Relaxed structures: Sc3Cu

Films of Sc3Cu with (010) faces were cut to different thicknesses. Each has the bulk's composition, and bare surfaces. The in-plane lattice was held at the bulk's, and all atoms relaxed.

Sc3Cu (Immm), relaxed in r2SCAN+D3(BJ):
{"group": "Immm", "cell": {"a": 3.351, "b": 4.781, "c": 10.142}, "sites": [["Cu", "2c", 0, 0, 0.5], ["Sc", "2a", 0, 0, 0], ["Sc", "4j", 0, 0.5, 0.2087]]}

The (010) surface of Sc3Cu (Immm), 4.8 Å film, relaxed in r2SCAN:
8
Lattice="10.2214 0 0 0 3.3747 0 0 0 15.3819" pbc="T T F"
Sc 5.111 1.687 6.446
Sc 2.109 0 6.51
Sc 8.113 0 6.51
Cu 0 1.687 7.033
Cu 5.111 0 8.349
Sc 0 0 8.936
Sc 3.002 1.687 8.872
Sc 7.219 1.687 8.872

The (010) surface of Sc3Cu (Immm), 4.8 Å film, relaxed in PBEsol:
8
Lattice="10.0941 0 0 0 3.3309 0 0 0 15.3819" pbc="T T F"
Sc 2.126 0 6.511
Sc 7.968 0 6.511
Sc 5.047 1.665 6.497
Cu 0 1.665 6.976
Cu 5.047 0 8.406
Sc 0 0 8.885
Sc 2.921 1.665 8.871
Sc 7.173 1.665 8.871

The (010) surface of Sc3Cu (Immm), 4.8 Å film, relaxed in r2SCAN+D3(BJ):
8
Lattice="10.1429 0 0 0 3.3505 0 0 0 15.3819" pbc="T T F"
Sc 5.071 1.675 6.418
Sc 2.091 0 6.504
Sc 8.052 0 6.504
Cu 0 1.675 7.05
Cu 5.071 0 8.332
Sc 2.981 1.675 8.878
Sc 7.162 1.675 8.878
Sc 0 0 8.964

The (010) surface of Sc3Cu (Immm), 7.1 Å film, relaxed in r2SCAN:
12
Lattice="10.2214 0 0 0 3.3747 0 0 0 17.7637" pbc="T T F"
Sc 2.012 0 6.274
Sc 8.209 0 6.274
Cu 0 1.687 6.829
Sc 5.111 1.687 6.759
Sc 0 0 8.882
Cu 5.111 0 8.882
Sc 2.817 1.687 8.882
Sc 7.405 1.687 8.882
Cu 0 1.687 10.935
Sc 5.111 1.687 11.005
Sc 2.012 0 11.49
Sc 8.209 0 11.49

The (010) surface of Sc3Cu (Immm), 7.1 Å film, relaxed in PBEsol:
12
Lattice="10.0941 0 0 0 3.3309 0 0 0 17.7637" pbc="T T F"
Sc 2.072 0 6.359
Sc 8.022 0 6.359
Sc 5.047 1.665 6.766
Cu 0 1.665 6.855
Sc 0 0 8.882
Cu 5.047 0 8.882
Sc 2.771 1.665 8.882
Sc 7.323 1.665 8.882
Cu 0 1.665 10.909
Sc 5.047 1.665 10.998
Sc 2.072 0 11.404
Sc 8.022 0 11.404

The (010) surface of Sc3Cu (Immm), 7.1 Å film, relaxed in r2SCAN+D3(BJ):
12
Lattice="10.1429 0 0 0 3.3505 0 0 0 17.7637" pbc="T T F"
Sc 2.004 0 6.264
Sc 8.139 0 6.264
Cu 0 1.675 6.832
Sc 5.071 1.675 6.753
Sc 0 0 8.882
Cu 5.071 0 8.882
Sc 2.796 1.675 8.882
Sc 7.347 1.675 8.882
Cu 0 1.675 10.931
Sc 5.071 1.675 11.011
Sc 2.004 0 11.5
Sc 8.139 0 11.5

The (010) surface of Sc3Cu (Immm), 9.5 Å film, relaxed in r2SCAN:
16
Lattice="10.2214 0 0 0 3.3747 0 0 0 20.1456" pbc="T T F"
Sc 1.903 0 6.237
Sc 8.318 0 6.237
Sc 5.111 1.687 6.615
Cu 0 1.687 7
Sc 2.857 1.687 8.731
Sc 7.364 1.687 8.731
Cu 5.111 0 8.781
Sc 0 0 9.089
Sc 5.111 1.687 11.056
Sc 2.253 0 11.415
Sc 7.968 0 11.415
Cu 0 1.687 11.364
Cu 5.111 0 13.146
Sc 0 0 13.531
Sc 3.208 1.687 13.909
Sc 7.014 1.687 13.909

The (010) surface of Sc3Cu (Immm), 9.5 Å film, relaxed in PBEsol:
16
Lattice="10.0941 0 0 0 3.3309 0 0 0 20.1456" pbc="T T F"
Sc 1.995 0 6.338
Sc 8.099 0 6.338
Sc 5.047 1.665 6.668
Cu 0 1.665 7.02
Cu 5.047 0 8.83
Sc 2.807 1.665 8.78
Sc 7.287 1.665 8.78
Sc 0 0 9.069
Sc 5.047 1.665 11.077
Cu 0 1.665 11.316
Sc 2.24 0 11.366
Sc 7.855 0 11.366
Cu 5.047 0 13.126
Sc 0 0 13.478
Sc 3.052 1.665 13.808
Sc 7.042 1.665 13.808

The (010) surface of Sc3Cu (Immm), 9.5 Å film, relaxed in r2SCAN+D3(BJ):
16
Lattice="10.1429 0 0 0 3.3505 0 0 0 20.1456" pbc="T T F"
Sc 1.899 0 6.235
Sc 8.244 0 6.235
Sc 5.071 1.675 6.614
Cu 0 1.675 7.016
Sc 2.83 1.675 8.734
Sc 7.313 1.675 8.734
Cu 5.071 0 8.791
Sc 0 0 9.102
Sc 5.071 1.675 11.043
Sc 2.241 0 11.412
Sc 7.902 0 11.412
Cu 0 1.675 11.354
Cu 5.071 0 13.13
Sc 0 0 13.532
Sc 3.173 1.675 13.911
Sc 6.97 1.675 13.911
